Relaxed structures: CeGa2Al2

In CeGa2Al2, every Ce atom was replaced by La, Pr or Eu. Each began in the structure of CeGa2Al2, and the atoms and the lattice relaxed within its symmetry.

CeGa2Al2 (I4/mmm), spin-polarized, relaxed in PBE (VASP):
{"group": "I4/mmm", "cell": {"a": 4.19, "c": 11.257}, "sites": [["Al", "4d", 0, 0.5, 0.25], ["Ce", "2a", 0, 0, 0], ["Ga", "4e", 0, 0, 0.3887]]}

LaGa2Al2 (I4/mmm), relaxed in PBE (VASP):
{"group": "I4/mmm", "cell": {"a": 4.267, "c": 11.317}, "sites": [["Al", "4d", 0, 0.5, 0.25], ["Ga", "4e", 0, 0, 0.3867], ["La", "2a", 0, 0, 0]]}

EuGa2Al2 (I4/mmm), spin-polarized, relaxed in PBE (VASP):
{"group": "I4/mmm", "cell": {"a": 4.289, "c": 11.037}, "sites": [["Al", "4d", 0, 0.5, 0.25], ["Eu", "2a", 0, 0, 0], ["Ga", "4e", 0, 0, 0.3865]]}
